Relaxed structures: Mg6Zn3HgS2Te8

Biaxial strain was applied to Mg6Zn3HgS2Te8 in the (100) plane. Positive strain is tensile. Indices refer to the conventional cell of the ordered crystal (Cm). The atoms and the rest of the lattice relaxed, so that the only stress is the imposed one.

Mg6Zn3HgS2Te8 (Cm), relaxed in HSE06:
{"group": "Cm", "cell": {"a": 36.2, "b": 4.403, "c": 7.627, "beta": 93.99}, "sites": [["Hg", "2a", 0.4035, 0.5, 0.3049], ["Mg", "2a", 0.0951, 0.5, 0.199], ["Mg", "2a", 0.0972, 0, 0.6988], ["Mg", "2a", 0.2023, 0.5, 0.9005], ["Mg", "2a", 0.2027, 0, 0.4006], ["Mg", "2a", 0.4887, 0.5, 0.9929], ["Mg", "2a", 0.4908, 0, 0.5018], ["S", "2a", 0.4213, 0.5, 0.9556], ["S", "2a", 0.4235, 0, 0.494], ["Te", "2a", 0.0179, 0.5, 0.1726], ["Te", "2a", 0.0206, 0, 0.6752], ["Te", "2a", 0.1255, 0, 0.3733], ["Te", "2a", 0.1256, 0.5, 0.8774], ["Te", "2a", 0.2314, 0, 0.0759], ["Te", "2a", 0.2318, 0.5, 0.5778], ["Te", "2a", 0.3265, 0.5, 0.2746], ["Te", "2a", 0.3306, 0, 0.7757], ["Zn", "2a", 0.3048, 0, 0.0952], ["Zn", "2a", 0.3053, 0.5, 0.6061], ["Zn", "2a", 0.4049, 0, 0.7981]]}

Mg6Zn3HgS2Te8 (Cm), -2% biaxial strain in the (100) plane, relaxed in HSE06:
{"group": "Cm", "cell": {"a": 36.705, "b": 4.315, "c": 7.474, "beta": 93.87}, "sites": [["Hg", "2a", 0.4028, 0.5, 0.3023], ["Mg", "2a", 0.0944, 0.5, 0.1992], ["Mg", "2a", 0.0966, 0, 0.6983], ["Mg", "2a", 0.2017, 0.5, 0.9002], ["Mg", "2a", 0.2022, 0, 0.4007], ["Mg", "2a", 0.4882, 0.5, 0.9924], ["Mg", "2a", 0.49, 0, 0.5019], ["S", "2a", 0.4217, 0.5, 0.9561], ["S", "2a", 0.4237, 0, 0.4935], ["Te", "2a", 0.0184, 0.5, 0.173], ["Te", "2a", 0.0213, 0, 0.6752], ["Te", "2a", 0.1262, 0.5, 0.878], ["Te", "2a", 0.1263, 0, 0.3732], ["Te", "2a", 0.2321, 0, 0.0759], ["Te", "2a", 0.2326, 0.5, 0.5785], ["Te", "2a", 0.3269, 0.5, 0.2751], ["Te", "2a", 0.3312, 0, 0.7762], ["Zn", "2a", 0.3042, 0, 0.095], ["Zn", "2a", 0.3049, 0.5, 0.6065], ["Zn", "2a", 0.4045, 0, 0.7987]]}

Mg6Zn3HgS2Te8 (Cm), -2% biaxial strain in the (100) plane, relaxed in PBEsol:
{"group": "Cm", "cell": {"a": 36.563, "b": 4.28, "c": 7.406, "beta": 93.88}, "sites": [["Hg", "2a", 0.4028, 0.5, 0.3013], ["Mg", "2a", 0.0939, 0.5, 0.1992], ["Mg", "2a", 0.0966, 0, 0.6982], ["Mg", "2a", 0.2022, 0.5, 0.9005], ["Mg", "2a", 0.2027, 0, 0.401], ["Mg", "2a", 0.4871, 0.5, 0.9914], ["Mg", "2a", 0.4893, 0, 0.5025], ["S", "2a", 0.4203, 0.5, 0.9537], ["S", "2a", 0.4228, 0, 0.4949], ["Te", "2a", 0.0179, 0.5, 0.1725], ["Te", "2a", 0.0213, 0, 0.6757], ["Te", "2a", 0.1267, 0, 0.3726], ["Te", "2a", 0.1267, 0.5, 0.8789], ["Te", "2a", 0.2333, 0, 0.0764], ["Te", "2a", 0.2339, 0.5, 0.5789], ["Te", "2a", 0.3269, 0.5, 0.2752], ["Te", "2a", 0.3313, 0, 0.7763], ["Zn", "2a", 0.3048, 0, 0.0954], ["Zn", "2a", 0.3056, 0.5, 0.6068], ["Zn", "2a", 0.4039, 0, 0.7985]]}

Mg6Zn3HgS2Te8 (Cm), -2% biaxial strain in the (100) plane, relaxed in r2SCAN:
{"group": "Cm", "cell": {"a": 36.631, "b": 4.31, "c": 7.472, "beta": 93.84}, "sites": [["Hg", "2a", 0.4027, 0.5, 0.3018], ["Mg", "2a", 0.0942, 0.5, 0.1991], ["Mg", "2a", 0.0968, 0, 0.6984], ["Mg", "2a", 0.202, 0.5, 0.9004], ["Mg", "2a", 0.2025, 0, 0.4009], ["Mg", "2a", 0.4878, 0.5, 0.9915], ["Mg", "2a", 0.49, 0, 0.5026], ["S", "2a", 0.4212, 0.5, 0.9529], ["S", "2a", 0.4236, 0, 0.4966], ["Te", "2a", 0.018, 0.5, 0.1728], ["Te", "2a", 0.0214, 0, 0.6755], ["Te", "2a", 0.1264, 0, 0.3729], ["Te", "2a", 0.1264, 0.5, 0.8785], ["Te", "2a", 0.2325, 0, 0.0762], ["Te", "2a", 0.233, 0.5, 0.5788], ["Te", "2a", 0.3266, 0.5, 0.275], ["Te", "2a", 0.3312, 0, 0.7762], ["Zn", "2a", 0.3044, 0, 0.0948], ["Zn", "2a", 0.3052, 0.5, 0.6068], ["Zn", "2a", 0.4042, 0, 0.7984]]}

Mg6Zn3HgS2Te8 (Cm), -1% biaxial strain in the (100) plane, relaxed in HSE06:
{"group": "Cm", "cell": {"a": 36.451, "b": 4.359, "c": 7.55, "beta": 93.93}, "sites": [["Hg", "2a", 0.4032, 0.5, 0.3033], ["Mg", "2a", 0.0948, 0.5, 0.199], ["Mg", "2a", 0.0969, 0, 0.6986], ["Mg", "2a", 0.202, 0.5, 0.9003], ["Mg", "2a", 0.2024, 0, 0.4007], ["Mg", "2a", 0.4884, 0.5, 0.9928], ["Mg", "2a", 0.4904, 0, 0.5018], ["S", "2a", 0.4215, 0.5, 0.9559], ["S", "2a", 0.4236, 0, 0.4937], ["Te", "2a", 0.0182, 0.5, 0.1728], ["Te", "2a", 0.0209, 0, 0.6752], ["Te", "2a", 0.1259, 0, 0.3733], ["Te", "2a", 0.1259, 0.5, 0.8776], ["Te", "2a", 0.2317, 0, 0.076], ["Te", "2a", 0.2322, 0.5, 0.5781], ["Te", "2a", 0.3267, 0.5, 0.2749], ["Te", "2a", 0.3309, 0, 0.776], ["Zn", "2a", 0.3045, 0, 0.0952], ["Zn", "2a", 0.3052, 0.5, 0.6063], ["Zn", "2a", 0.4047, 0, 0.7984]]}

Mg6Zn3HgS2Te8 (Cm), -1% biaxial strain in the (100) plane, relaxed in PBEsol:
{"group": "Cm", "cell": {"a": 36.295, "b": 4.323, "c": 7.482, "beta": 93.94}, "sites": [["Hg", "2a", 0.4032, 0.5, 0.3019], ["Mg", "2a", 0.0942, 0.5, 0.1992], ["Mg", "2a", 0.0969, 0, 0.6984], ["Mg", "2a", 0.2025, 0.5, 0.9007], ["Mg", "2a", 0.2029, 0, 0.4011], ["Mg", "2a", 0.4873, 0.5, 0.9918], ["Mg", "2a", 0.4896, 0, 0.5024], ["S", "2a", 0.4201, 0.5, 0.9534], ["S", "2a", 0.4226, 0, 0.4949], ["Te", "2a", 0.0176, 0.5, 0.1725], ["Te", "2a", 0.0209, 0, 0.6756], ["Te", "2a", 0.1264, 0, 0.3726], ["Te", "2a", 0.1264, 0.5, 0.8786], ["Te", "2a", 0.233, 0, 0.0764], ["Te", "2a", 0.2335, 0.5, 0.5787], ["Te", "2a", 0.3267, 0.5, 0.275], ["Te", "2a", 0.331, 0, 0.7762], ["Zn", "2a", 0.3051, 0, 0.0958], ["Zn", "2a", 0.3058, 0.5, 0.6066], ["Zn", "2a", 0.4042, 0, 0.7981]]}

Mg6Zn3HgS2Te8 (Cm), -1% biaxial strain in the (100) plane, relaxed in r2SCAN:
{"group": "Cm", "cell": {"a": 36.377, "b": 4.354, "c": 7.548, "beta": 93.9}, "sites": [["Hg", "2a", 0.4032, 0.5, 0.3027], ["Mg", "2a", 0.0945, 0.5, 0.199], ["Mg", "2a", 0.097, 0, 0.6987], ["Mg", "2a", 0.2023, 0.5, 0.9006], ["Mg", "2a", 0.2027, 0, 0.4009], ["Mg", "2a", 0.4881, 0.5, 0.9918], ["Mg", "2a", 0.4903, 0, 0.5026], ["S", "2a", 0.421, 0.5, 0.9526], ["S", "2a", 0.4234, 0, 0.4968], ["Te", "2a", 0.0177, 0.5, 0.1726], ["Te", "2a", 0.021, 0, 0.6754], ["Te", "2a", 0.126, 0, 0.373], ["Te", "2a", 0.1261, 0.5, 0.8782], ["Te", "2a", 0.2321, 0, 0.0762], ["Te", "2a", 0.2326, 0.5, 0.5784], ["Te", "2a", 0.3264, 0.5, 0.2748], ["Te", "2a", 0.3309, 0, 0.7761], ["Zn", "2a", 0.3047, 0, 0.0951], ["Zn", "2a", 0.3054, 0.5, 0.6066], ["Zn", "2a", 0.4044, 0, 0.7979]]}

Mg6Zn3HgS2Te8 (Cm), +1% biaxial strain in the (100) plane, relaxed in HSE06:
{"group": "Cm", "cell": {"a": 35.953, "b": 4.447, "c": 7.703, "beta": 94.05}, "sites": [["Hg", "2a", 0.4038, 0.5, 0.3078], ["Mg", "2a", 0.0953, 0.5, 0.1989], ["Mg", "2a", 0.0975, 0, 0.6989], ["Mg", "2a", 0.2026, 0.5, 0.9006], ["Mg", "2a", 0.2029, 0, 0.4005], ["Mg", "2a", 0.4889, 0.5, 0.9929], ["Mg", "2a", 0.4913, 0, 0.5017], ["S", "2a", 0.4211, 0.5, 0.9551], ["S", "2a", 0.4235, 0, 0.4946], ["Te", "2a", 0.0175, 0.5, 0.1723], ["Te", "2a", 0.0204, 0, 0.675], ["Te", "2a", 0.1251, 0, 0.3731], ["Te", "2a", 0.1253, 0.5, 0.8771], ["Te", "2a", 0.2311, 0, 0.0757], ["Te", "2a", 0.2313, 0.5, 0.5774], ["Te", "2a", 0.3263, 0.5, 0.2742], ["Te", "2a", 0.3304, 0, 0.7753], ["Zn", "2a", 0.3051, 0, 0.0949], ["Zn", "2a", 0.3055, 0.5, 0.6059], ["Zn", "2a", 0.4052, 0, 0.7982]]}

Mg6Zn3HgS2Te8 (Cm), +1% biaxial strain in the (100) plane, relaxed in PBEsol:
{"group": "Cm", "cell": {"a": 35.762, "b": 4.411, "c": 7.633, "beta": 94.06}, "sites": [["Hg", "2a", 0.404, 0.5, 0.304], ["Mg", "2a", 0.0949, 0.5, 0.1993], ["Mg", "2a", 0.0975, 0, 0.6989], ["Mg", "2a", 0.2031, 0.5, 0.901], ["Mg", "2a", 0.2034, 0, 0.4011], ["Mg", "2a", 0.4879, 0.5, 0.9924], ["Mg", "2a", 0.4904, 0, 0.5024], ["S", "2a", 0.4198, 0.5, 0.9529], ["S", "2a", 0.4223, 0, 0.4953], ["Te", "2a", 0.017, 0.5, 0.1723], ["Te", "2a", 0.0203, 0, 0.6753], ["Te", "2a", 0.1256, 0, 0.3728], ["Te", "2a", 0.1257, 0.5, 0.878], ["Te", "2a", 0.2322, 0, 0.0763], ["Te", "2a", 0.2326, 0.5, 0.5782], ["Te", "2a", 0.3262, 0.5, 0.2746], ["Te", "2a", 0.3305, 0, 0.7759], ["Zn", "2a", 0.3057, 0, 0.0959], ["Zn", "2a", 0.3063, 0.5, 0.6064], ["Zn", "2a", 0.4048, 0, 0.7971]]}

Mg6Zn3HgS2Te8 (Cm), +1% biaxial strain in the (100) plane, relaxed in r2SCAN:
{"group": "Cm", "cell": {"a": 35.878, "b": 4.442, "c": 7.701, "beta": 94.02}, "sites": [["Hg", "2a", 0.4039, 0.5, 0.306], ["Mg", "2a", 0.0951, 0.5, 0.199], ["Mg", "2a", 0.0977, 0, 0.6992], ["Mg", "2a", 0.2029, 0.5, 0.9009], ["Mg", "2a", 0.2031, 0, 0.4007], ["Mg", "2a", 0.4885, 0.5, 0.9921], ["Mg", "2a", 0.4911, 0, 0.5027], ["S", "2a", 0.4206, 0.5, 0.9516], ["S", "2a", 0.4233, 0, 0.4977], ["Te", "2a", 0.0171, 0.5, 0.1724], ["Te", "2a", 0.0205, 0, 0.6753], ["Te", "2a", 0.1252, 0, 0.373], ["Te", "2a", 0.1255, 0.5, 0.8778], ["Te", "2a", 0.2314, 0, 0.076], ["Te", "2a", 0.2317, 0.5, 0.5778], ["Te", "2a", 0.326, 0.5, 0.2742], ["Te", "2a", 0.3303, 0, 0.7755], ["Zn", "2a", 0.3053, 0, 0.095], ["Zn", "2a", 0.3058, 0.5, 0.6063], ["Zn", "2a", 0.405, 0, 0.797]]}

Mg6Zn3HgS2Te8 (Cm), +2% biaxial strain in the (100) plane, relaxed in HSE06:
{"group": "Cm", "cell": {"a": 35.837, "b": 4.491, "c": 7.779, "beta": 94.79}, "sites": [["Hg", "2a", 0.1003, 0, 0.6088], ["Mg", "2a", 0.0056, 0.5, 0.5066], ["Mg", "2a", 0.0124, 0, 0.0203], ["Mg", "2a", 0.2968, 0, 0.1002], ["Mg", "2a", 0.2974, 0.5, 0.6049], ["Mg", "2a", 0.401, 0.5, 0.3084], ["Mg", "2a", 0.4052, 0, 0.8101], ["S", "2a", 0.0741, 0.5, 0.4905], ["S", "2a", 0.0793, 0, 0.0721], ["Te", "2a", 0.1699, 0.5, 0.227], ["Te", "2a", 0.1744, 0, 0.7233], ["Te", "2a", 0.2683, 0.5, 0.9253], ["Te", "2a", 0.2704, 0, 0.425], ["Te", "2a", 0.3744, 0, 0.1277], ["Te", "2a", 0.3755, 0.5, 0.6356], ["Te", "2a", 0.4783, 0.5, 0.3317], ["Te", "2a", 0.4834, 0, 0.8395], ["Zn", "2a", 0.0934, 0.5, 0.1935], ["Zn", "2a", 0.1936, 0.5, 0.9089], ["Zn", "2a", 0.1962, 0, 0.3907]]}

Mg6Zn3HgS2Te8 (Cm), +2% biaxial strain in the (100) plane, relaxed in PBEsol:
{"group": "Cm", "cell": {"a": 35.499, "b": 4.454, "c": 7.708, "beta": 94.12}, "sites": [["Hg", "2a", 0.4043, 0.5, 0.3063], ["Mg", "2a", 0.0952, 0.5, 0.1992], ["Mg", "2a", 0.0978, 0, 0.6991], ["Mg", "2a", 0.2034, 0.5, 0.9011], ["Mg", "2a", 0.2037, 0, 0.401], ["Mg", "2a", 0.4882, 0.5, 0.9925], ["Mg", "2a", 0.4908, 0, 0.5023], ["S", "2a", 0.4196, 0.5, 0.9524], ["S", "2a", 0.4223, 0, 0.4958], ["Te", "2a", 0.0167, 0.5, 0.1721], ["Te", "2a", 0.02, 0, 0.6753], ["Te", "2a", 0.1252, 0, 0.3727], ["Te", "2a", 0.1254, 0.5, 0.8777], ["Te", "2a", 0.2318, 0, 0.0761], ["Te", "2a", 0.2321, 0.5, 0.5778], ["Te", "2a", 0.326, 0.5, 0.2742], ["Te", "2a", 0.3302, 0, 0.7755], ["Zn", "2a", 0.306, 0, 0.0957], ["Zn", "2a", 0.3064, 0.5, 0.6062], ["Zn", "2a", 0.4051, 0, 0.7969]]}

Mg6Zn3HgS2Te8 (Cm), +2% biaxial strain in the (100) plane, relaxed in r2SCAN:
{"group": "Cm", "cell": {"a": 35.739, "b": 4.486, "c": 7.777, "beta": 94.61}, "sites": [["Hg", "2a", 0.1, 0, 0.6106], ["Mg", "2a", 0.0056, 0.5, 0.5047], ["Mg", "2a", 0.013, 0, 0.0189], ["Mg", "2a", 0.2964, 0, 0.1007], ["Mg", "2a", 0.2972, 0.5, 0.6051], ["Mg", "2a", 0.4009, 0.5, 0.3075], ["Mg", "2a", 0.4054, 0, 0.8097], ["S", "2a", 0.0741, 0.5, 0.4868], ["S", "2a", 0.0801, 0, 0.0705], ["Te", "2a", 0.17, 0.5, 0.2295], ["Te", "2a", 0.1744, 0, 0.7265], ["Te", "2a", 0.2679, 0.5, 0.9258], ["Te", "2a", 0.2699, 0, 0.4257], ["Te", "2a", 0.3742, 0, 0.127], ["Te", "2a", 0.3755, 0.5, 0.6354], ["Te", "2a", 0.4784, 0.5, 0.3296], ["Te", "2a", 0.4839, 0, 0.8386], ["Zn", "2a", 0.0939, 0.5, 0.193], ["Zn", "2a", 0.1934, 0.5, 0.9111], ["Zn", "2a", 0.1958, 0, 0.3936]]}

Mg6Zn3HgS2Te8 (Cm), +2% biaxial strain in the (100) plane, other dimensions held, relaxed in HSE06:
{"group": "Cm", "cell": {"a": 36.205, "b": 4.491, "c": 7.779, "beta": 94.07}, "sites": [["Hg", "2a", 0.1008, 0, 0.6106], ["Mg", "2a", 0.006, 0.5, 0.5084], ["Mg", "2a", 0.0124, 0, 0.0222], ["Mg", "2a", 0.2971, 0, 0.0974], ["Mg", "2a", 0.2975, 0.5, 0.6016], ["Mg", "2a", 0.4013, 0.5, 0.308], ["Mg", "2a", 0.4052, 0, 0.8094], ["S", "2a", 0.0742, 0.5, 0.4936], ["S", "2a", 0.0788, 0, 0.0743], ["Te", "2a", 0.1697, 0.5, 0.2256], ["Te", "2a", 0.1744, 0, 0.7215], ["Te", "2a", 0.2681, 0.5, 0.9234], ["Te", "2a", 0.27, 0, 0.4227], ["Te", "2a", 0.3743, 0, 0.1283], ["Te", "2a", 0.3751, 0.5, 0.6359], ["Te", "2a", 0.4782, 0.5, 0.3349], ["Te", "2a", 0.4831, 0, 0.842], ["Zn", "2a", 0.0935, 0.5, 0.195], ["Zn", "2a", 0.194, 0.5, 0.907], ["Zn", "2a", 0.1964, 0, 0.3881]]}

Mg6Zn3HgS2Te8 (Cm), +2% biaxial strain in the (100) plane, other dimensions held, relaxed in PBEsol:
{"group": "Cm", "cell": {"a": 36.031, "b": 4.454, "c": 7.708, "beta": 94.08}, "sites": [["Hg", "2a", 0.4035, 0.5, 0.3076], ["Mg", "2a", 0.0951, 0.5, 0.1991], ["Mg", "2a", 0.0975, 0, 0.699], ["Mg", "2a", 0.2032, 0.5, 0.9008], ["Mg", "2a", 0.2035, 0, 0.4008], ["Mg", "2a", 0.488, 0.5, 0.9925], ["Mg", "2a", 0.4906, 0, 0.5021], ["S", "2a", 0.42, 0.5, 0.9527], ["S", "2a", 0.4226, 0, 0.4962], ["Te", "2a", 0.0171, 0.5, 0.1721], ["Te", "2a", 0.0202, 0, 0.6754], ["Te", "2a", 0.1255, 0, 0.373], ["Te", "2a", 0.1257, 0.5, 0.8776], ["Te", "2a", 0.2321, 0, 0.076], ["Te", "2a", 0.2324, 0.5, 0.5779], ["Te", "2a", 0.326, 0.5, 0.274], ["Te", "2a", 0.3304, 0, 0.7753], ["Zn", "2a", 0.3056, 0, 0.095], ["Zn", "2a", 0.3061, 0.5, 0.6062], ["Zn", "2a", 0.4048, 0, 0.7968]]}

Mg6Zn3HgS2Te8 (Cm), +2% biaxial strain in the (100) plane, other dimensions held, relaxed in r2SCAN:
{"group": "Cm", "cell": {"a": 36.133, "b": 4.486, "c": 7.777, "beta": 94.04}, "sites": [["Hg", "2a", 0.1006, 0, 0.6119], ["Mg", "2a", 0.0061, 0.5, 0.5064], ["Mg", "2a", 0.013, 0, 0.0206], ["Mg", "2a", 0.2967, 0, 0.0984], ["Mg", "2a", 0.2972, 0.5, 0.6024], ["Mg", "2a", 0.4012, 0.5, 0.3075], ["Mg", "2a", 0.4054, 0, 0.8092], ["S", "2a", 0.0742, 0.5, 0.4894], ["S", "2a", 0.0796, 0, 0.0725], ["Te", "2a", 0.1698, 0.5, 0.2279], ["Te", "2a", 0.1744, 0, 0.7247], ["Te", "2a", 0.2677, 0.5, 0.9242], ["Te", "2a", 0.2695, 0, 0.4237], ["Te", "2a", 0.374, 0, 0.1277], ["Te", "2a", 0.3751, 0.5, 0.6355], ["Te", "2a", 0.4783, 0.5, 0.3325], ["Te", "2a", 0.4835, 0, 0.8405], ["Zn", "2a", 0.0939, 0.5, 0.1945], ["Zn", "2a", 0.1937, 0.5, 0.9094], ["Zn", "2a", 0.196, 0, 0.3911]]}
